Relaxed structures: Ba2PdCu3Sb4

One point defect at a time was put into Ba2PdCu3Sb4: Cu vacancy (4-fold site); Sb vacancy (site 1 of 3); Ba vacancy. The perfect cell has 30 atoms. Its lattice was held, and the atoms relaxed.

Ba2PdCu3Sb4 (P-4m2), relaxed in r2SCAN:
{"group": "P-4m2", "cell": {"a": 4.723, "c": 10.695}, "sites": [["Ba", "2g", 0, 0.5, 0.2423], ["Cu", "1b", 0.5, 0.5, 0], ["Cu", "2g", 0, 0.5, 0.6252], ["Pd", "1a", 0, 0, 0], ["Sb", "1c", 0.5, 0.5, 0.5], ["Sb", "1d", 0, 0, 0.5], ["Sb", "2g", 0, 0.5, 0.8745]]}

Ba2PdCu3Sb4 (P-4m2), relaxed in PBEsol:
{"group": "P-4m2", "cell": {"a": 4.661, "c": 10.568}, "sites": [["Ba", "2g", 0, 0.5, 0.2429], ["Cu", "1b", 0.5, 0.5, 0], ["Cu", "2g", 0, 0.5, 0.6263], ["Pd", "1a", 0, 0, 0], ["Sb", "1c", 0.5, 0.5, 0.5], ["Sb", "1d", 0, 0, 0.5], ["Sb", "2g", 0, 0.5, 0.8742]]}

A neutral Cu vacancy (4-fold site) in Ba2PdCu3Sb4 (P-4m2), 30-atom cell, relaxed in r2SCAN:
{"group": "C222", "cell": {"a": 6.68, "b": 20.04, "c": 10.695}, "sites": [["Ba", "4k", 0.25, 0.25, 0.7541], ["Ba", "8l", 0.2422, 0.0809, 0.235], ["Cu", "4g", 0, 0.3271, 0], ["Cu", "4k", 0.25, 0.25, 0.3767], ["Cu", "8l", 0.2458, 0.4161, 0.6279], ["Pd", "2b", 0, 0.5, 0], ["Pd", "4g", 0, 0.1687, 0], ["Sb", "2c", 0, 0.5, 0.5], ["Sb", "2d", 0, 0, 0.5], ["Sb", "4h", 0, 0.1652, 0.5], ["Sb", "4h", 0, 0.3339, 0.5], ["Sb", "4k", 0.25, 0.25, 0.1284], ["Sb", "8l", 0.2375, 0.4117, 0.8786]]}

A neutral Cu vacancy (4-fold site) in Ba2PdCu3Sb4 (P-4m2), 30-atom cell, relaxed in PBEsol:
{"group": "C222", "cell": {"a": 6.592, "b": 19.775, "c": 10.568}, "sites": [["Ba", "4k", 0.25, 0.25, 0.7537], ["Ba", "8l", 0.2439, 0.0813, 0.2366], ["Cu", "4g", 0, 0.3274, 0], ["Cu", "4k", 0.25, 0.25, 0.3763], ["Cu", "8l", 0.2469, 0.4164, 0.6295], ["Pd", "2b", 0, 0.5, 0], ["Pd", "4g", 0, 0.169, 0], ["Sb", "2c", 0, 0.5, 0.5], ["Sb", "2d", 0, 0, 0.5], ["Sb", "4h", 0, 0.1653, 0.5], ["Sb", "4h", 0, 0.3341, 0.5], ["Sb", "4k", 0.25, 0.25, 0.1294], ["Sb", "8l", 0.2401, 0.4124, 0.8791]]}

A neutral Sb vacancy (site 1 of 3) in Ba2PdCu3Sb4 (P-4m2), 30-atom cell, relaxed in r2SCAN:
{"group": "C222", "cell": {"a": 6.68, "b": 20.04, "c": 10.695}, "sites": [["Ba", "4k", 0.25, 0.25, 0.7558], ["Ba", "8l", 0.2481, 0.0829, 0.2449], ["Cu", "2a", 0, 0, 0], ["Cu", "4g", 0, 0.3321, 0], ["Cu", "4k", 0.25, 0.25, 0.3798], ["Cu", "8l", 0.2285, 0.4129, 0.6287], ["Pd", "2b", 0, 0.5, 0], ["Pd", "4g", 0, 0.1666, 0], ["Sb", "2c", 0, 0.5, 0.5], ["Sb", "4h", 0, 0.16, 0.5], ["Sb", "4h", 0, 0.3318, 0.5], ["Sb", "4k", 0.25, 0.25, 0.1278], ["Sb", "8l", 0.2497, 0.417, 0.8743]]}

A neutral Sb vacancy (site 1 of 3) in Ba2PdCu3Sb4 (P-4m2), 30-atom cell, relaxed in PBEsol:
{"group": "C222", "cell": {"a": 6.592, "b": 19.775, "c": 10.568}, "sites": [["Ba", "4k", 0.25, 0.25, 0.7549], ["Ba", "8l", 0.2485, 0.0829, 0.2454], ["Cu", "2a", 0, 0, 0], ["Cu", "4g", 0, 0.3323, 0], ["Cu", "4k", 0.25, 0.25, 0.3783], ["Cu", "8l", 0.2309, 0.4136, 0.6285], ["Pd", "2b", 0, 0.5, 0], ["Pd", "4g", 0, 0.1667, 0], ["Sb", "2c", 0, 0.5, 0.5], ["Sb", "4h", 0, 0.1601, 0.5], ["Sb", "4h", 0, 0.3316, 0.5], ["Sb", "4k", 0.25, 0.25, 0.1281], ["Sb", "8l", 0.2498, 0.4169, 0.874]]}

A neutral Ba vacancy in Ba2PdCu3Sb4 (P-4m2), 30-atom cell, relaxed in r2SCAN:
29
Lattice="4.7234 -4.7234 0 -4.7234 -9.4468 0 0 0 -10.6946" pbc="T T T"
Cu -2.33 -11.728 -10.657
Pd -4.651 -9.466 -10.686
Pd -0.072 -9.428 -10.686
Cu -2.394 -7.166 -10.657
Cu 2.362 -7.085 -10.683
Pd 0 -4.723 -10.678
Sb 2.311 -9.502 -9.363
Sb 2.413 -4.668 -9.363
Sb -2.362 -9.447 -9.296
Ba -0.003 -7.087 -8.1
Ba 0.003 -2.359 -8.1
Cu -2.362 -9.447 -6.679
Cu -2.36 -4.722 -6.694
Cu 2.36 -4.725 -6.694
Sb 0.002 -14.131 -5.4
Sb -2.324 -11.808 -5.404
Sb -0.002 -9.486 -5.4
Sb -2.4 -7.085 -5.404
Sb 2.362 -7.085 -5.336
Sb 0 -4.723 -5.331
Cu 0 -11.809 -3.989
Cu -0.029 -7.114 -4.028
Cu 0.029 -2.332 -4.028
Ba 2.351 -9.458 -2.586
Ba -2.362 -9.447 -2.626
Ba 2.373 -4.713 -2.586
Sb 0 -11.809 -1.302
Sb -0.002 -7.081 -1.326
Sb 0.002 -2.366 -1.326

A neutral Ba vacancy in Ba2PdCu3Sb4 (P-4m2), 30-atom cell, relaxed in PBEsol:
29
Lattice="4.6614 -4.6614 0 -4.661 -9.3223 0 0 0 -10.5682" pbc="T T T"
Cu -2.353 -11.541 -10.55
Pd -4.562 -9.37 -10.565
Pd -0.099 -9.274 -10.565
Cu -2.308 -7.103 -10.55
Cu 2.331 -6.992 -10.554
Pd 0 -4.661 -10.548
Sb 2.264 -9.395 -9.264
Sb 2.398 -4.589 -9.264
Sb -2.33 -9.322 -9.143
Ba 0.006 -6.987 -7.997
Ba -0.006 -2.335 -7.997
Cu -2.33 -9.322 -6.582
Cu -2.326 -4.656 -6.636
Cu 2.326 -4.666 -6.636
Sb -0.004 -13.951 -5.328
Sb -2.299 -11.659 -5.334
Sb 0.005 -9.355 -5.328
Sb -2.362 -6.986 -5.334
Sb 2.331 -6.992 -5.274
Sb 0 -4.661 -5.27
Cu -0.024 -7.016 -3.97
Cu 0.024 -2.307 -3.97
Cu 0 -11.653 -3.912
Ba -2.33 -9.322 -2.609
Ba 2.314 -9.339 -2.56
Ba 2.348 -4.645 -2.56
Sb 0 -11.653 -1.259
Sb 0.014 -6.973 -1.332
Sb -0.014 -2.349 -1.332
